Relaxed structures: SnSi4Ge5

In SnSi4Ge5, every Sn atom was replaced by Hf, Ta or Pb. Each began in the structure of SnSi4Ge5, and the atoms and the lattice relaxed within its symmetry.

SnSi4Ge5 (Cm), relaxed in PBEsol (VASP):
{"group": "Cm", "cell": {"a": 20.787, "b": 3.992, "c": 5.65, "beta": 105.67}, "sites": [["Ge", "2a", 0.0067, 0, 0.5033], ["Ge", "2a", 0.0086, 0.5, 0.7566], ["Ge", "2a", 0.1982, 0.5, 0.9353], ["Ge", "2a", 0.2951, 0.5, 0.3014], ["Ge", "2a", 0.4003, 0.5, 0.1844], ["Si", "2a", 0.1026, 0, 0.3404], ["Si", "2a", 0.1039, 0.5, 0.1081], ["Si", "2a", 0.1961, 0, 0.6895], ["Si", "2a", 0.2905, 0, 0.5366], ["Sn", "2a", 0.398, 0, 0.8944]]}

HfSi4Ge5 (Cm), unstable to distortion according to a learned potential, relaxed in PBEsol (VASP):
{"group": "Cm", "cell": {"a": 21.268, "b": 3.905, "c": 5.658, "beta": 105.37}, "sites": [["Ge", "2a", 0.0087, 0, 0.5155], ["Ge", "2a", 0.01, 0.5, 0.253], ["Ge", "2a", 0.1983, 0.5, 0.4644], ["Ge", "2a", 0.2937, 0.5, 0.2887], ["Ge", "2a", 0.4003, 0.5, 0.6024], ["Hf", "2a", 0.3986, 0, 0.9064], ["Si", "2a", 0.1024, 0, 0.8695], ["Si", "2a", 0.1062, 0.5, 0.1095], ["Si", "2a", 0.1937, 0, 0.7068], ["Si", "2a", 0.2882, 0, 0.0337]]}
